Relaxed structures: MgMoO4

In MgMoO4, one Mo atom in 4 (site 1 of 2) was replaced by Zr or Au. All runs used one cell of 24 atoms, in which the atoms and the lattice relaxed.

Zr substituting for Mo (site 1 of 2) in MgMoO4 (C2/m), 1 in 4, spin-polarized, relaxed in HSE06:
24
Lattice="5.2398 -4.6846 -0.1676 5.2398 4.6846 -0.1676 -2.2099 0 6.842" pbc="T T T"
Mg 5.24 -2.822 -0.168
Mg 5.24 2.968 -0.168
O 6.655 1.486 -0.046
O 6.593 -1.321 0.163
O 1.453 -0.1 0.196
Mo 7.529 0.088 0.455
O 5.142 -3.283 1.701
O 4.961 3.148 1.952
O 7.833 0.291 2.205
Mg 1.232 0.017 2.352
O 2.923 1.228 2.536
O 2.657 -1.38 2.741
Zr 4.135 -2.718 3.253
Mo 4.135 2.225 3.253
O 5.613 -1.38 3.766
O 5.346 1.228 3.971
Mg 7.038 0.017 4.155
O 0.437 0.291 4.302
O 3.308 3.148 4.555
O 3.127 -3.283 4.806
Mo 0.741 0.088 6.052
O 1.676 -1.321 6.344
O 6.817 -0.1 6.311
O 1.615 1.486 6.553

Zr substituting for Mo (site 1 of 2) in MgMoO4 (C2/m), 1 in 4, spin-polarized, relaxed in PBEsol:
24
Lattice="5.2315 -4.6071 -0.1901 5.2315 4.6071 -0.1901 -2.2327 0 6.9194" pbc="T T T"
Mg 5.232 -2.843 -0.19
Mg 5.232 2.929 -0.19
O 6.64 1.471 -0.069
O 6.605 -1.361 0.129
O 1.406 -0.068 0.18
Mo 7.535 0.068 0.432
O 5.143 -3.217 1.706
O 4.953 3.115 1.935
O 7.835 0.245 2.192
Mg 1.235 -0.019 2.401
O 2.901 1.212 2.544
O 2.68 -1.323 2.748
Zr 4.115 -2.554 3.27
Mo 4.115 2.226 3.27
O 5.551 -1.323 3.791
O 5.329 1.212 3.996
Mg 6.995 -0.019 4.139
O 0.395 0.245 4.347
O 3.277 3.115 4.605
O 3.087 -3.217 4.834
Mo 0.695 0.068 6.107
O 1.626 -1.361 6.41
O 6.824 -0.068 6.359
O 1.59 1.471 6.608

Zr substituting for Mo (site 1 of 2) in MgMoO4 (C2/m), 1 in 4, spin-polarized, relaxed in r2SCAN:
24
Lattice="5.2659 -4.6146 -0.2008 5.2659 4.6146 -0.2008 -2.2633 0 6.8691" pbc="T T T"
Mg 5.266 -2.839 -0.201
Mg 5.266 2.94 -0.201
O 6.68 1.48 -0.097
O 6.652 -1.356 0.04
O 1.425 -0.062 0.194
Mo 7.574 0.07 0.377
O 5.193 -3.207 1.692
O 4.981 3.125 1.911
O 7.876 0.236 2.139
Mg 1.234 0.002 2.388
O 2.918 1.217 2.502
O 2.639 -1.359 2.774
Zr 4.134 -2.62 3.234
Mo 4.134 2.224 3.234
O 5.629 -1.359 3.694
O 5.35 1.217 3.965
Mg 7.035 0.002 4.079
O 0.393 0.236 4.329
O 3.287 3.125 4.556
O 3.076 -3.207 4.775
Mo 0.694 0.07 6.09
O 6.844 -0.062 6.274
O 1.617 -1.356 6.427
O 1.589 1.48 6.565

Au substituting for Mo (site 1 of 2) in MgMoO4 (C2/m), 1 in 4, spin-polarized, relaxed in HSE06:
24
Lattice="5.4362 -4.3075 0.0687 5.4362 4.3075 0.0687 -1.9739 0 6.7269" pbc="T T T"
Mg 5.436 -2.54 0.069
O 3.962 -1.152 0.058
Mg 5.436 2.936 0.069
O 1.468 0.143 0.174
O 6.805 1.525 0.297
Mo 7.743 0.172 0.793
O 5.74 -2.598 2.081
O 3.032 -2.149 2.132
O 5.286 3.045 2.197
Mg 1.495 0.085 2.373
O 7.699 -0.185 2.514
O 3.286 1.021 2.668
Au 4.449 -2.262 3.432
Mo 4.449 2.055 3.432
O 5.612 1.021 4.196
O 1.199 -0.185 4.351
Mg 7.403 0.085 4.492
O 5.866 -2.149 4.732
O 3.613 3.045 4.667
O 3.158 -2.598 4.783
Mo 1.156 0.172 6.072
O 2.093 1.525 6.567
O 7.43 0.143 6.69
O 4.936 -1.152 6.807

Au substituting for Mo (site 1 of 2) in MgMoO4 (C2/m), 1 in 4, spin-polarized, relaxed in PBEsol:
24
Lattice="5.3575 -4.3111 0.0494 5.3575 4.3111 0.0494 -1.9698 0 6.8062" pbc="T T T"
Mg 5.358 -2.624 0.049
Mg 5.358 2.885 0.049
O 6.805 -1.245 0.083
O 1.424 0.102 0.19
O 6.734 1.493 0.347
Mo 7.655 0.087 0.779
O 5.604 -2.613 2.052
O 5.193 3.053 2.159
O 2.911 -1.85 2.312
Mg 1.475 0.024 2.41
O 7.716 -0.217 2.516
O 3.198 1.055 2.697
Au 4.373 -2.138 3.452
Mo 4.373 2.102 3.452
O 5.548 1.055 4.208
O 1.029 -0.217 4.389
Mg 7.27 0.024 4.495
O 5.834 -1.85 4.593
O 3.552 3.053 4.746
O 3.141 -2.613 4.853
Mo 1.09 0.087 6.126
O 2.012 1.493 6.558
O 7.322 0.102 6.715
O 1.94 -1.245 6.822

Au substituting for Mo (site 1 of 2) in MgMoO4 (C2/m), 1 in 4, spin-polarized, relaxed in r2SCAN:
24
Lattice="5.4436 -4.2611 0.0553 5.4436 4.2611 0.0553 -1.9931 0 6.7264" pbc="T T T"
Mg 5.444 -2.497 0.055
O 3.956 -1.14 0.071
Mg 5.444 2.928 0.055
O 1.456 0.157 0.167
O 6.817 1.542 0.27
Mo 7.766 0.189 0.781
O 5.756 -2.57 2.059
O 3.027 -2.147 2.115
O 5.292 3.024 2.17
Mg 1.509 0.059 2.355
O 7.698 -0.215 2.51
O 3.286 0.991 2.639
Au 4.447 -2.246 3.419
Mo 4.447 2.036 3.419
O 5.608 0.991 4.198
O 1.196 -0.215 4.327
Mg 7.386 0.059 4.482
O 5.867 -2.147 4.722
O 3.602 3.024 4.667
O 3.138 -2.57 4.778
Mo 1.128 0.189 6.056
O 2.077 1.542 6.567
O 7.438 0.157 6.67
O 4.939 -1.14 6.766
